Monoclinic Ti2Fe3Co2 from first principles

This crystal was built from Mn2Fe3Co2 (Cm; itself made from Fe by substitution) by replacing Mn by Ti.

How was it computed?
We optimised the atoms and lattice with plane-wave PBEsol, keeping the symmetry. For comparison we relaxed it with the machine-learned potential MACE-MPA-0.

Computing times, on virtual CPUs of a shared AMD EPYC server
Method | k-points | One run
PBEsol | 15×9×9 | 4.6 min on 2 CPUs
r2SCAN | 15×9×9 | 1.9 min on 6 CPUs
MACE-MPA-0 | n/a | under 1 s on 1 CPU
One run is the wall time to compute the 7-atom cell from scratch, at fixed geometry with those k-points, plus any analysis of its bands, orbitals and charges, which differs between methods.

Bulk Ti2Fe3Co2 was computed with parallel spins. At its relaxed geometry under PBEsol, the lower of two antiparallel starts ends about 40 meV per magnetic atom higher, and no other order was tried.

Where are the atoms?
{"space_group": "Cm (No. 8)", "abc_angstrom": [16.464, 4.005, 2.538], "angles": [90, 96.6, 90], "sites": [["Ti", "2a", 0.8554, 0, 0.5658], ["Ti", "2a", 0.5717, 0, 0.7198], ["Fe", "2a", 0.0003, 0, 0.0109], ["Fe", "2a", 0.428, 0, 0.2759], ["Fe", "2a", 0.1476, 0, 0.4289], ["Co", "2a", 0.7133, 0, 0.1531], ["Co", "2a", 0.2838, 0, 0.8456]]}

What does the calculation predict?
Property | Method and value
Formation energy (eV/atom) | MACE-MPA-0 gives −0.114
Volume per atom (Å³) | MACE-MPA-0 gives 12.68
Bulk modulus (GPa) | MACE-MPA-0 gives 180

The hybrid HSE06 in a DFT program has no result, as its electronic state failed the program's own checks.

What is known of its stability?
At 0 K, MACE-MPA-0 finds no imaginary vibration in a supercell of 56 atoms.